Relaxed structures: MgCd3Zn3O7

A uniaxial stress strained MgCd3Zn3O7 along [001]. Positive strain is tensile. Indices refer to the conventional cell of the ordered crystal (Cm). The atoms and the rest of the lattice relaxed, so that the only stress is the imposed one.

MgCd3Zn3O7 (Cm), -1.6% uniaxial strain along [001], relaxed in PBE (VASP):
{"group": "Cm", "cell": {"a": 14.928, "b": 3.415, "c": 8.27, "beta": 111.07}, "sites": [["Cd", "2a", 0.204, 0.5, 0.1556], ["Cd", "2a", 0.2787, 0, 0.8423], ["Cd", "2a", 0.4372, 0, 0.2818], ["Mg", "2a", 0.0629, 0.5, 0.7051], ["O", "2a", 0.0226, 0, 0.2408], ["O", "2a", 0.062, 0.5, 0.944], ["O", "2a", 0.1237, 0, 0.6671], ["O", "2a", 0.2187, 0.5, 0.4334], ["O", "2a", 0.2861, 0, 0.1126], ["O", "2a", 0.3674, 0.5, 0.8198], ["O", "2a", 0.4261, 0, 0.5436], ["Zn", "2a", 0.0019, 0, 0.9865], ["Zn", "2a", 0.1476, 0, 0.4433], ["Zn", "2a", 0.361, 0.5, 0.5741]]}

MgCd3Zn3O7 (Cm), -0.8% uniaxial strain along [001], relaxed in PBE (VASP):
{"group": "Cm", "cell": {"a": 14.906, "b": 3.408, "c": 8.337, "beta": 111.27}, "sites": [["Cd", "2a", 0.204, 0.5, 0.1566], ["Cd", "2a", 0.2789, 0, 0.8438], ["Cd", "2a", 0.4373, 0, 0.2833], ["Mg", "2a", 0.063, 0.5, 0.7056], ["O", "2a", 0.0225, 0, 0.2397], ["O", "2a", 0.0623, 0.5, 0.9433], ["O", "2a", 0.1239, 0, 0.6663], ["O", "2a", 0.2185, 0.5, 0.4323], ["O", "2a", 0.2861, 0, 0.112], ["O", "2a", 0.3674, 0.5, 0.8187], ["O", "2a", 0.4261, 0, 0.5432], ["Zn", "2a", 0.0019, 0, 0.9869], ["Zn", "2a", 0.1473, 0, 0.4436], ["Zn", "2a", 0.3609, 0.5, 0.5747]]}

MgCd3Zn3O7 (Cm), +0.8% uniaxial strain along [001], relaxed in PBE (VASP):
{"group": "Cm", "cell": {"a": 14.859, "b": 3.393, "c": 8.472, "beta": 111.67}, "sites": [["Cd", "2a", 0.204, 0.5, 0.1587], ["Cd", "2a", 0.2793, 0, 0.847], ["Cd", "2a", 0.4376, 0, 0.286], ["Mg", "2a", 0.0632, 0.5, 0.7066], ["O", "2a", 0.0222, 0, 0.2376], ["O", "2a", 0.0627, 0.5, 0.9419], ["O", "2a", 0.1242, 0, 0.6647], ["O", "2a", 0.218, 0.5, 0.4302], ["O", "2a", 0.2861, 0, 0.111], ["O", "2a", 0.3672, 0.5, 0.8166], ["O", "2a", 0.426, 0, 0.5423], ["Zn", "2a", 0.002, 0, 0.9874], ["Zn", "2a", 0.1468, 0, 0.4443], ["Zn", "2a", 0.3605, 0.5, 0.5759]]}

MgCd3Zn3O7 (Cm), +1.6% uniaxial strain along [001], relaxed in PBE (VASP):
{"group": "Cm", "cell": {"a": 14.837, "b": 3.386, "c": 8.539, "beta": 111.87}, "sites": [["Cd", "2a", 0.204, 0.5, 0.1596], ["Cd", "2a", 0.2795, 0, 0.8485], ["Cd", "2a", 0.4378, 0, 0.2872], ["Mg", "2a", 0.0633, 0.5, 0.707], ["O", "2a", 0.022, 0, 0.2366], ["O", "2a", 0.063, 0.5, 0.9412], ["O", "2a", 0.1244, 0, 0.664], ["O", "2a", 0.2178, 0.5, 0.4292], ["O", "2a", 0.286, 0, 0.1106], ["O", "2a", 0.3671, 0.5, 0.8156], ["O", "2a", 0.426, 0, 0.5418], ["Zn", "2a", 0.0021, 0, 0.9876], ["Zn", "2a", 0.1466, 0, 0.4446], ["Zn", "2a", 0.3604, 0.5, 0.5764]]}

MgCd3Zn3O7 (Cm), +1.6% uniaxial strain along [001], other dimensions held, relaxed in PBE (VASP):
{"group": "Cm", "cell": {"a": 14.915, "b": 3.4, "c": 8.539, "beta": 111.78}, "sites": [["Cd", "2a", 0.2043, 0.5, 0.1586], ["Cd", "2a", 0.2797, 0, 0.8477], ["Cd", "2a", 0.4375, 0, 0.2868], ["Mg", "2a", 0.0633, 0.5, 0.7069], ["O", "2a", 0.0217, 0, 0.2374], ["O", "2a", 0.0628, 0.5, 0.9419], ["O", "2a", 0.1246, 0, 0.6645], ["O", "2a", 0.2178, 0.5, 0.429], ["O", "2a", 0.2861, 0, 0.1105], ["O", "2a", 0.3673, 0.5, 0.8161], ["O", "2a", 0.4261, 0, 0.5424], ["Zn", "2a", 0.002, 0, 0.9878], ["Zn", "2a", 0.1466, 0, 0.4441], ["Zn", "2a", 0.3603, 0.5, 0.5762]]}
